Relaxed structures: MgSiO3

Biaxial strain was applied to MgSiO3 in the (001) plane. Positive strain is tensile. Indices refer to the conventional cell of the ordered crystal (C2/m). The atoms and the rest of the lattice relaxed, so that the only stress is the imposed one.

MgSiO3 (C2/m), -1% biaxial strain in the (001) plane, relaxed in PBEsol (VASP):
{"group": "C2/m", "cell": {"a": 10.582, "b": 2.773, "c": 6.361, "beta": 104.11}, "sites": [["Mg", "4i", 0.1209, 0, 0.8321], ["O", "4i", 0.0051, 0.5, 0.224], ["O", "4i", 0.1634, 0, 0.5231], ["O", "4i", 0.2072, 0, 0.1652], ["Si", "4i", 0.1605, 0.5, 0.3318]]}

MgSiO3 (C2/m), +1% biaxial strain in the (001) plane, relaxed in PBEsol (VASP):
{"group": "C2/m", "cell": {"a": 10.796, "b": 2.829, "c": 6.291, "beta": 105.17}, "sites": [["Mg", "4i", 0.1172, 0, 0.8261], ["O", "4i", 0.0055, 0.5, 0.2292], ["O", "4i", 0.1667, 0, 0.5263], ["O", "4i", 0.2018, 0, 0.1614], ["Si", "4i", 0.1606, 0.5, 0.329]]}

MgSiO3 (C2/m), +2% biaxial strain in the (001) plane, relaxed in PBEsol (VASP):
{"group": "C2/m", "cell": {"a": 10.903, "b": 2.857, "c": 6.251, "beta": 105.59}, "sites": [["Mg", "4i", 0.1146, 0, 0.8231], ["O", "4i", 0.0061, 0.5, 0.2324], ["O", "4i", 0.1684, 0, 0.5286], ["O", "4i", 0.1987, 0, 0.1593], ["Si", "4i", 0.1608, 0.5, 0.3275]]}

MgSiO3 (C2/m), +2% biaxial strain in the (001) plane, other dimensions held, relaxed in PBEsol (VASP):
{"group": "C2/m", "cell": {"a": 10.903, "b": 2.857, "c": 6.334, "beta": 104.95}, "sites": [["Mg", "4i", 0.1147, 0, 0.8254], ["O", "4i", 0.007, 0.5, 0.2326], ["O", "4i", 0.1679, 0, 0.5278], ["O", "4i", 0.2003, 0, 0.1617], ["Si", "4i", 0.1614, 0.5, 0.3296]]}
